Relaxed structures: YMn2O6

In YMn2O6, every Y atom was replaced by La, Dy or Lu. Each began in the structure of YMn2O6, and the atoms and the lattice relaxed within its symmetry.

YMn2O6 (P-31m), spin-polarized, relaxed in PBEsol (our DFT code):
{"group": "P-31m", "cell": {"a": 4.861, "c": 4.836}, "sites": [["Mn", "2d", "1/3", "2/3", 0.5], ["O", "6k", 0, 0.3686, 0.2867], ["Y", "1a", 0, 0, 0]]}

YMn2O6 (P-31m), spin-polarized, relaxed in BEEF-vdW (VASP):
{"group": "P-31m", "cell": {"a": 4.952, "c": 4.903}, "sites": [["Mn", "2d", "1/3", "2/3", 0.5], ["O", "6k", 0, 0.3677, 0.2863], ["Y", "1a", 0, 0, 0]]}

YMn2O6 (P-31m), spin-polarized, relaxed in optB88-vdW (VASP):
{"group": "P-31m", "cell": {"a": 4.92, "c": 4.855}, "sites": [["Mn", "2d", "1/3", "2/3", 0.5], ["O", "6k", 0, 0.3682, 0.2847], ["Y", "1a", 0, 0, 0]]}

YMn2O6 (P-31m), spin-polarized, relaxed in HSE06 (our DFT code):
{"group": "P-31m", "cell": {"a": 4.902, "c": 4.842}, "sites": [["Mn", "2d", "1/3", "2/3", 0.5], ["O", "6k", 0, 0.3673, 0.2871], ["Y", "1a", 0, 0, 0]]}

LaMn2O6 (P-31m), spin-polarized, relaxed in BEEF-vdW (VASP):
{"group": "P-31m", "cell": {"a": 5.001, "c": 5.204}, "sites": [["La", "1a", 0, 0, 0], ["Mn", "2d", "1/3", "2/3", 0.5], ["O", "6k", 0, 0.3806, 0.2959]]}

LaMn2O6 (P-31m), spin-polarized, relaxed in r2SCAN (our DFT code):
{"group": "P-31m", "cell": {"a": 4.926, "c": 5.181}, "sites": [["La", "1a", 0, 0, 0], ["Mn", "2d", "1/3", "2/3", 0.5], ["O", "6k", 0, 0.3814, 0.297]]}

LaMn2O6 (P-31m), spin-polarized, relaxed in HSE06 (our DFT code):
{"group": "P-31m", "cell": {"a": 4.916, "c": 5.184}, "sites": [["La", "1a", 0, 0, 0], ["Mn", "2d", "1/3", "2/3", 0.5], ["O", "6k", 0, 0.3797, 0.2977]]}

DyMn2O6 (P-31m), spin-polarized, not the ground state, relaxed in r2SCAN (our DFT code):
{"group": "P-31m", "cell": {"a": 4.881, "c": 4.831}, "sites": [["Dy", "1a", 0, 0, 0], ["Mn", "2d", "1/3", "2/3", 0.5], ["O", "6k", 0, 0.3656, 0.2854]]}

LuMn2O6 (P-31m), spin-polarized, relaxed in BEEF-vdW (VASP):
{"group": "P-31m", "cell": {"a": 4.941, "c": 4.804}, "sites": [["Lu", "1a", 0, 0, 0], ["Mn", "2d", "1/3", "2/3", 0.5], ["O", "6k", 0, 0.3646, 0.2826]]}

LuMn2O6 (P-31m), spin-polarized, relaxed in optB88-vdW (VASP):
{"group": "P-31m", "cell": {"a": 4.908, "c": 4.742}, "sites": [["Lu", "1a", 0, 0, 0], ["Mn", "2d", "1/3", "2/3", 0.5], ["O", "6k", 0, 0.3644, 0.2804]]}

LuMn2O6 (P-31m), spin-polarized, relaxed in r2SCAN (our DFT code):
{"group": "P-31m", "cell": {"a": 4.872, "c": 4.729}, "sites": [["Lu", "1a", 0, 0, 0], ["Mn", "2d", "1/3", "2/3", 0.5], ["O", "6k", 0, 0.3644, 0.2818]]}

LuMn2O6 (P-31m), spin-polarized, relaxed in HSE06 (our DFT code):
{"group": "P-31m", "cell": {"a": 4.903, "c": 4.719}, "sites": [["Lu", "1a", 0, 0, 0], ["Mn", "2d", "1/3", "2/3", 0.5], ["O", "6k", 0, 0.3649, 0.2828]]}
